Relaxed structures from a DFT study of interstitial C in BP (F-43m)

They can include metastable forms, forms that only their symmetry keeps from distorting, and reference structures, such as a clean host or a free molecule. Many lattices were held, and may come from another functional.

A supercell with the defect (32 B, 1 C and 32 P atoms, charge +1, net moment 1 μB), relaxed in r2SCAN:
65
Lattice="0 9.0641 0 -9.0641 0 0 0 0 9.0641" pbc="T T T"
B -6.809 2.28 0.016
B -4.523 4.519 0.001
B -6.786 6.778 0.019
B -4.613 0.011 0.054
B -8.987 9.049 0.053
P -3.397 1.117 1.123
P -5.66 3.4 1.137
P -1.132 3.384 1.12
P -7.939 5.659 1.138
P -3.396 5.663 1.134
P -1.138 7.941 1.126
P -7.911 1.138 1.166
P -5.687 7.923 1.17
B -4.523 2.265 2.255
B -0.007 2.263 2.275
B -6.798 4.531 2.267
B -2.266 4.531 2.267
B -4.523 6.797 2.279
B -0.007 6.799 2.259
B -6.8 9.063 2.267
B -2.266 9.063 2.267
P -5.687 1.138 3.363
P -1.138 1.121 3.408
P -7.939 3.402 3.395
P -3.396 3.398 3.399
P -5.66 5.661 3.397
P -1.132 5.678 3.414
P -7.911 7.923 3.367
P -3.397 7.944 3.411
B -8.987 0.013 4.481
B -2.275 2.249 4.549
B -6.786 2.283 4.514
B -4.523 4.543 4.533
B -0.007 4.523 4.535
B -6.808 6.781 4.518
B -4.613 9.051 4.48
B -2.257 6.845 4.581
P -7.891 1.15 5.648
P -3.609 1.219 5.579
P -0.912 7.897 5.633
P -5.687 3.434 5.659
P -1.138 3.39 5.677
P -7.911 5.631 5.659
P -3.396 5.675 5.68
P -5.702 7.916 5.652
B -8.987 2.317 6.785
B -4.613 2.318 6.811
B -6.8 4.531 6.799
B -2.266 4.531 6.799
B -8.987 6.745 6.813
B -4.613 6.744 6.787
B -6.798 9.063 6.799
B -2.933 9.063 6.799
C -1.493 9.063 6.799
P -5.702 1.146 7.946
P -7.911 3.43 7.938
P -3.397 3.387 7.917
P -5.687 5.627 7.939
P -1.138 5.672 7.921
P -7.891 7.912 7.95
P -0.912 1.165 7.965
P -3.609 7.843 8.019
B -2.257 2.216 9.017
B -2.275 6.813 9.049
B -0.007 4.539 9.063

A supercell with the defect (108 B, 1 C and 108 P atoms, charge +1, net moment 1 μB), relaxed in r2SCAN:
217
Lattice="0 13.5962 0 -13.5962 0 0 0 0 13.5962" pbc="T T T"
B -9.064 0 0.009
B -11.309 2.274 0.008
B -6.824 2.278 0.012
B -9.067 4.542 0.005
B -11.334 6.8 0.002
B -6.794 6.794 0.003
B -2.265 6.797 0
B -9.061 9.052 0.006
B -4.538 9.06 -0.001
B -0.002 9.071 -0.001
B -11.301 11.316 0.014
B -6.819 11.321 0.01
B -4.629 0.01 0.056
B -13.502 13.583 0.054
P -7.943 1.136 1.147
P -3.403 1.114 1.122
P -10.19 3.407 1.142
P -5.667 3.398 1.133
P -1.126 3.375 1.11
P -12.465 5.666 1.137
P -7.929 5.666 1.137
P -3.398 5.66 1.13
P -10.201 7.927 1.137
P -5.664 7.926 1.138
P -1.134 7.932 1.132
P -12.461 10.196 1.135
P -7.939 10.186 1.144
P -3.403 10.198 1.132
P -10.184 12.458 1.148
P -1.131 12.475 1.124
P -12.414 1.138 1.17
P -5.716 12.455 1.173
B -6.822 0.002 2.29
B -13.59 2.261 2.267
B -9.066 2.271 2.276
B -4.529 2.264 2.257
B -11.331 4.535 2.269
B -6.796 4.534 2.267
B -2.265 4.518 2.252
B -9.064 6.798 2.268
B -4.529 6.794 2.267
B -0.001 6.799 2.266
B -11.332 9.062 2.269
B -6.796 9.06 2.27
B -2.267 9.065 2.265
B -9.061 11.324 2.278
B -4.538 11.331 2.271
B -0.002 11.331 2.26
B -11.307 13.592 2.288
B -2.266 13.594 2.263
P -10.192 1.134 3.412
P -5.664 1.132 3.399
P -1.134 1.132 3.398
P -12.465 3.402 3.4
P -7.929 3.402 3.401
P -3.398 3.395 3.395
P -10.198 5.666 3.401
P -5.664 5.665 3.4
P -1.133 5.659 3.394
P -12.465 7.93 3.401
P -7.932 7.929 3.401
P -3.399 7.931 3.4
P -10.201 10.193 3.403
P -5.664 10.193 3.404
P -1.134 10.198 3.398
P -12.465 12.463 3.4
P -7.938 12.46 3.414
P -3.399 12.462 3.4
B -9.065 0.001 4.532
B -4.53 0 4.532
B -0.002 0 4.532
B -11.333 2.269 4.533
B -6.794 2.269 4.528
B -2.265 2.266 4.531
B -9.064 4.534 4.531
B -4.529 4.533 4.528
B -0.001 4.532 4.533
B -11.331 6.798 4.532
B -6.797 6.798 4.532
B -2.266 6.798 4.532
B -9.064 9.063 4.533
B -4.529 9.064 4.536
B -0.001 9.064 4.531
B -11.334 11.328 4.531
B -6.794 11.328 4.536
B -2.265 11.331 4.534
P -12.465 1.133 5.665
P -7.938 1.135 5.651
P -3.399 1.134 5.665
P -10.2 3.403 5.662
P -5.664 3.403 5.661
P -1.134 3.398 5.667
P -12.465 5.667 5.664
P -7.932 5.667 5.664
P -3.399 5.665 5.665
P -10.198 7.93 5.665
P -5.664 7.931 5.665
P -1.133 7.937 5.671
P -12.465 10.194 5.664
P -7.929 10.194 5.664
P -3.398 10.201 5.671
P -10.192 12.461 5.653
P -5.663 12.464 5.666
P -1.134 12.464 5.667
B -11.307 0.005 6.776
B -2.266 0.002 6.802
B -9.061 2.272 6.786
B -4.537 2.265 6.794
B -0.002 2.266 6.804
B -11.332 4.535 6.795
B -6.796 4.536 6.794
B -2.266 4.531 6.799
B -9.064 6.799 6.796
B -4.529 6.802 6.798
B -0.001 6.798 6.798
B -11.331 9.062 6.796
B -6.796 9.063 6.797
B -2.265 9.078 6.812
B -13.589 11.336 6.798
B -9.067 11.326 6.788
B -4.528 11.333 6.808
B -6.822 13.595 6.774
P -10.184 1.138 7.917
P -5.716 1.14 7.892
P -1.131 1.121 7.941
P -12.46 3.4 7.93
P -7.939 3.409 7.921
P -3.403 3.397 7.933
P -10.2 5.669 7.928
P -5.664 5.669 7.928
P -1.134 5.664 7.933
P -12.465 7.93 7.928
P -7.929 7.929 7.929
P -3.398 7.936 7.935
P -10.19 10.188 7.923
P -5.667 10.197 7.932
P -12.414 12.458 7.895
P -7.943 12.46 7.918
P -3.403 12.482 7.944
P -1.126 10.221 7.955
B -13.502 0.015 9.009
B -11.3 2.281 9.049
B -4.63 13.586 9.009
B -9.064 0.001 9.055
B -2.274 2.248 9.083
B -6.819 2.276 9.054
B -9.061 4.545 9.058
B -4.537 4.537 9.065
B -0.002 4.526 9.065
B -11.333 6.798 9.062
B -6.794 6.802 9.062
B -2.265 6.8 9.064
B -13.59 9.064 9.07
B -9.066 9.054 9.06
B -4.529 9.073 9.067
B -11.309 11.322 9.056
B -6.824 11.318 9.052
B -2.258 11.385 9.119
P -3.619 1.221 10.11
P -12.405 1.148 10.182
P -7.943 1.138 10.192
P -10.184 3.413 10.193
P -5.716 3.439 10.191
P -1.131 3.39 10.21
P -12.465 5.666 10.197
P -7.938 5.68 10.195
P -3.399 5.665 10.196
P -10.192 7.919 10.196
P -5.664 7.931 10.199
P -1.134 7.933 10.198
P -12.414 10.16 10.193
P -7.943 10.184 10.195
P -3.403 10.209 10.217
P -0.901 12.431 10.165
P -10.184 12.458 10.193
P -5.719 12.452 10.186
B -11.301 0 11.33
B -6.825 0 11.33
B -2.932 -0.001 11.331
C -1.489 0.003 11.328
B -13.502 2.321 11.316
B -9.064 2.275 11.33
B -4.63 2.322 11.34
B -2.266 4.529 11.328
B -11.307 4.555 11.325
B -6.822 4.557 11.332
B -9.065 6.798 11.33
B -4.53 6.798 11.33
B -0.002 6.798 11.33
B -11.307 9.042 11.334
B -6.822 9.04 11.328
B -2.266 9.068 11.332
B -13.502 11.276 11.344
B -9.064 11.322 11.331
B -4.629 11.275 11.32
P -3.403 3.387 12.444
P -10.184 1.138 12.469
P -5.719 1.144 12.475
P -0.901 1.166 12.496
P -12.414 3.436 12.469
P -7.943 3.412 12.467
P -10.192 5.677 12.465
P -5.663 5.664 12.462
P -1.134 5.663 12.463
P -12.465 7.93 12.464
P -7.938 7.916 12.467
P -3.399 7.931 12.465
P -10.184 10.183 12.469
P -5.716 10.157 12.471
P -1.131 10.206 12.451
P -12.406 12.448 12.479
P -7.944 12.457 12.469
P -3.617 12.375 12.552
B -2.258 2.211 13.542
B -13.589 4.533 13.591
B -4.528 4.523 13.594
B -2.275 11.348 13.579

A supercell with the defect (32 B, 1 C and 32 P atoms, charge +1, net moment 1 μB), relaxed in HSE06 with r2SCAN's correction to the forces for the k-mesh:
65
Lattice="0 9.0329 0 -9.0329 0 0 0 0 9.0329" pbc="T T T"
B -6.783 2.275 0.015
B -4.505 4.507 0
B -6.76 6.758 0.018
B -4.595 0.014 0.053
B -8.954 9.02 0.053
P -3.386 1.114 1.121
P -5.641 3.389 1.134
P -1.129 3.372 1.117
P -7.912 5.64 1.136
P -3.385 5.644 1.132
P -1.134 7.913 1.124
P -7.884 1.135 1.164
P -5.668 7.896 1.168
B -4.505 2.26 2.246
B -6.775 0.001 2.258
B -2.257 0.002 2.258
B -0.006 2.257 2.266
B -6.773 4.518 2.258
B -2.256 4.518 2.258
B -4.505 6.776 2.269
B -0.006 6.778 2.25
P -5.669 1.135 3.353
P -1.135 1.117 3.397
P -7.912 3.391 3.385
P -3.385 3.387 3.389
P -5.641 5.642 3.387
P -1.129 5.659 3.404
P -7.884 7.896 3.357
P -3.386 7.917 3.4
B -8.955 0.016 4.464
B -2.265 2.245 4.531
B -6.761 2.278 4.498
B -4.505 4.53 4.516
B -0.006 4.51 4.518
B -6.783 6.761 4.501
B -4.596 9.022 4.462
B -2.248 6.824 4.564
P -7.866 1.145 5.631
P -3.599 1.22 5.556
P -5.669 3.423 5.641
P -7.884 5.612 5.641
P -5.682 7.889 5.634
P -0.91 7.867 5.613
P -1.135 3.378 5.659
P -3.386 5.655 5.662
B -6.772 0.002 6.774
B -2.924 0.002 6.774
C -1.487 -0.001 6.776
B -8.955 2.312 6.76
B -4.596 2.314 6.787
B -6.775 4.518 6.775
B -2.257 4.518 6.774
B -8.954 6.723 6.789
B -4.595 6.723 6.762
P -5.682 1.141 7.919
P -0.91 1.163 7.942
P -7.884 3.419 7.913
P -3.386 3.376 7.892
P -5.668 5.608 7.913
P -1.134 5.652 7.896
P -7.866 7.885 7.924
P -3.599 7.812 7.997
B -2.248 2.212 8.984
B -0.006 4.526 9.03
B -2.264 6.792 9.017

A supercell with the defect (32 B, 1 C and 32 P atoms, charge +1, net moment 1 μB), relaxed in PBEsol with r2SCAN's correction to the forces for the k-mesh:
65
Lattice="0 9.0421 0 -9.0421 0 0 0 0 9.0421" pbc="T T T"
B -6.79 2.277 0.015
B -4.508 4.511 0
B -6.768 6.765 0.018
B -4.6 0.017 0.054
B -8.964 9.028 0.053
P -3.388 1.115 1.122
P -5.646 3.393 1.136
P -1.131 3.375 1.118
P -7.921 5.646 1.137
P -3.388 5.649 1.134
P -1.136 7.922 1.125
P -7.893 1.137 1.166
P -5.674 7.902 1.17
B -4.508 2.263 2.249
B -6.782 0.003 2.26
B -2.259 0.002 2.26
B -0.006 2.26 2.268
B -6.78 4.523 2.26
B -2.258 4.522 2.261
B -4.508 6.783 2.272
B -0.006 6.785 2.252
P -5.674 1.137 3.356
P -1.136 1.118 3.401
P -7.921 3.394 3.388
P -3.388 3.39 3.393
P -5.646 5.647 3.39
P -1.131 5.665 3.408
P -7.892 7.902 3.36
P -3.389 7.925 3.404
B -8.963 0.018 4.467
B -2.265 2.246 4.536
B -6.767 2.281 4.502
B -4.508 4.534 4.52
B -0.006 4.515 4.523
B -6.79 6.767 4.505
B -4.601 9.03 4.466
B -2.249 6.832 4.569
P -7.873 1.146 5.637
P -3.603 1.224 5.559
P -5.674 3.427 5.645
P -7.893 5.617 5.646
P -5.688 7.898 5.64
P -0.912 7.874 5.616
P -1.136 3.382 5.664
P -3.388 5.661 5.667
B -6.779 0.001 6.781
B -2.931 0.001 6.782
C -1.489 0.001 6.782
B -8.963 2.316 6.764
B -4.601 2.316 6.795
B -6.782 4.523 6.78
B -2.259 4.522 6.781
B -8.964 6.73 6.797
B -4.6 6.729 6.766
P -5.688 1.143 7.927
P -7.892 3.423 7.923
P -3.389 3.379 7.9
P -5.674 5.613 7.923
P -1.136 5.658 7.903
P -7.875 7.894 7.931
P -0.912 1.167 7.951
P -3.603 7.814 8.011
B -2.249 2.214 8.993
B -0.006 4.531 9.04
B -2.266 6.797 9.028
